Relaxed structures: SnGe11

One point defect at a time was put into SnGe11: Ge vacancy (site 1 of 5); Sn-on-Ge antisite (site 5 of 5); Ge interstitial. The perfect cell has 24 atoms. Its lattice was held, and the atoms relaxed.

A neutral Ge vacancy (site 1 of 5) in SnGe11 (C222), 24-atom cell, relaxed in r2SCAN:
23
Lattice="5.7537 0 -5.7538 -5.7537 0 -5.7539 -2.8769 8.6246 0" pbc="T T T"
Ge -1.414 4.289 -10.029
Ge -2.876 2.864 -8.639
Ge 0.128 5.554 -8.556
Sn -2.835 8.605 -8.644
Ge -4.315 4.312 -7.234
Ge -1.309 7.057 -7.161
Ge -1.472 1.5 -7.111
Ge 2.877 0 -5.765
Ge -5.765 2.906 -5.777
Ge -0.012 2.981 -5.777
Ge 2.889 5.644 -5.777
Ge -2.866 5.718 -5.777
Ge -2.877 0 -5.709
Ge 1.472 1.525 -4.414
Ge -4.243 1.561 -4.354
Ge -4.388 7.064 -4.353
Ge 1.405 7.1 -4.413
Ge -1.463 4.336 -4.275
Sn -0.042 0.02 -2.89
Ge -0.001 5.761 -2.885
Ge -3.005 3.07 -2.803
Ge -1.568 1.567 -1.407
Ge -1.404 7.125 -1.357

A neutral Ge vacancy (site 1 of 5) in SnGe11 (C222), 24-atom cell, relaxed in PBEsol:
23
Lattice="5.7515 0 -5.7519 -5.754 0 -5.7544 -2.8764 8.6202 -0.0006" pbc="T T T"
Ge -1.412 4.327 -10.025
Sn -2.821 8.571 -8.657
Ge -2.866 2.851 -8.648
Ge 0.211 5.449 -8.473
Ge -4.316 4.31 -7.234
Ge -1.279 7.024 -7.167
Ge -1.456 1.486 -7.106
Ge 0.044 3.056 -5.863
Ge 2.83 5.563 -5.863
Ge 2.875 0 -5.761
Ge -5.776 2.903 -5.768
Ge -2.856 5.716 -5.767
Ge -2.878 0 -5.68
Ge 1.459 1.548 -4.443
Ge 1.416 7.072 -4.443
Ge -4.233 1.595 -4.325
Ge -1.468 4.294 -4.272
Ge -4.398 7.026 -4.325
Sn -0.058 0.049 -2.903
Ge -0.013 5.768 -2.894
Ge -3.091 3.171 -2.719
Ge -1.599 1.597 -1.414
Ge -1.422 7.134 -1.352

A neutral Sn-on-Ge antisite (site 5 of 5) in SnGe11 (C222), 24-atom cell, relaxed in r2SCAN:
24
Lattice="5.7537 0 -5.7538 -5.7537 0 -5.7539 -2.8769 8.6246 0" pbc="T T T"
Ge -1.492 4.248 -10.1
Sn -0.021 0.021 -8.63
Ge -2.902 2.904 -8.634
Sn 0 5.757 -8.631
Ge -1.509 1.542 -7.15
Ge 1.498 4.238 -7.17
Ge -4.32 4.322 -7.224
Ge -1.444 7.204 -7.047
Ge -2.88 0.032 -5.793
Ge -5.755 2.897 -5.778
Ge -2.878 5.703 -5.753
Ge 2.878 5.687 -5.755
Ge 2.879 0.026 -5.715
Ge 0.002 2.903 -5.73
Ge -4.319 7.197 -4.469
Ge -4.257 1.5 -4.381
Ge 1.385 7.113 -4.378
Ge 1.491 1.504 -4.341
Ge -1.438 4.313 -4.276
Ge -2.851 2.856 -2.874
Ge 0 5.737 -2.875
Sn -2.857 8.6 -2.878
Ge -1.479 1.462 -1.386
Ge -1.379 7.106 -1.37

A neutral Sn-on-Ge antisite (site 5 of 5) in SnGe11 (C222), 24-atom cell, relaxed in PBEsol:
24
Lattice="5.7515 0 -5.7519 -5.754 0 -5.7544 -2.8764 8.6202 -0.0006" pbc="T T T"
Ge -1.493 4.246 -10.098
Sn -0.024 0.02 -8.629
Ge -2.904 2.902 -8.633
Sn -0.002 5.757 -8.629
Ge 1.497 4.235 -7.17
Ge -4.322 4.321 -7.226
Ge -1.509 1.543 -7.149
Ge -1.446 7.201 -7.043
Ge -2.882 0.034 -5.795
Ge -5.754 2.897 -5.78
Ge -2.878 5.694 -5.753
Ge 2.876 5.683 -5.753
Ge 2.878 0.028 -5.712
Ge 0 2.903 -5.729
Ge -4.319 7.192 -4.473
Ge -4.258 1.5 -4.382
Ge 1.384 7.109 -4.379
Ge 1.488 1.504 -4.34
Ge -1.438 4.31 -4.274
Ge -2.85 2.853 -2.875
Ge 0 5.736 -2.875
Sn -2.857 8.592 -2.879
Ge -1.477 1.461 -1.387
Ge -1.378 7.101 -1.367

A neutral Ge interstitial in SnGe11 (C222), 24-atom cell, relaxed in r2SCAN:
25
Lattice="5.7537 0 -5.7538 -5.7537 0 -5.7539 -2.8769 8.6246 0" pbc="T T T"
Ge -1.475 4.363 -10.022
Ge 2.876 0.001 -8.599
Ge -2.874 2.894 -8.648
Ge -0.003 5.729 -8.616
Sn -2.957 8.621 -8.63
Ge -4.315 4.312 -7.289
Ge 1.438 4.312 -7.209
Ge -1.508 1.543 -7.119
Ge -1.456 7.051 -7.046
Ge -2.877 0 -5.783
Ge 0.008 2.926 -5.762
Ge 2.868 5.698 -5.761
Ge 2.877 0 -5.734
Ge -5.752 3.075 -5.747
Ge -2.879 5.55 -5.746
Ge 1.509 1.538 -4.408
Ge -4.321 1.57 -4.443
Ge -4.31 7.056 -4.442
Ge 1.368 7.086 -4.408
Ge -1.402 4.262 -4.268
Sn 0.08 0.004 -2.876
Ge -2.874 2.895 -2.862
Ge -0.003 5.73 -2.895
Ge -1.369 7.081 -1.365
Ge -1.421 1.574 -1.292

A neutral Ge interstitial in SnGe11 (C222), 24-atom cell, relaxed in PBEsol:
25
Lattice="5.7515 0 -5.7519 -5.754 0 -5.7544 -2.8764 8.6202 -0.0006" pbc="T T T"
Ge -1.483 4.374 -10.006
Ge -2.869 2.876 -8.651
Ge 2.874 0.001 -8.6
Ge 0 5.743 -8.612
Sn -2.959 8.613 -8.63
Ge -4.316 4.31 -7.314
Ge 1.437 4.31 -7.217
Ge -1.509 1.538 -7.107
Ge -1.472 7.035 -7.034
Ge -2.878 0 -5.764
Ge 0.01 2.93 -5.764
Ge 2.865 5.69 -5.763
Ge 2.875 0 -5.749
Ge -5.753 3.11 -5.743
Ge -2.879 5.51 -5.743
Ge -4.337 1.58 -4.452
Ge -4.294 7.041 -4.452
Ge 1.509 1.535 -4.419
Ge 1.365 7.086 -4.42
Ge -1.396 4.247 -4.252
Sn 0.08 0.007 -2.876
Ge -2.879 2.877 -2.859
Ge -0.009 5.744 -2.897
Ge -1.369 7.082 -1.354
Ge -1.405 1.585 -1.281
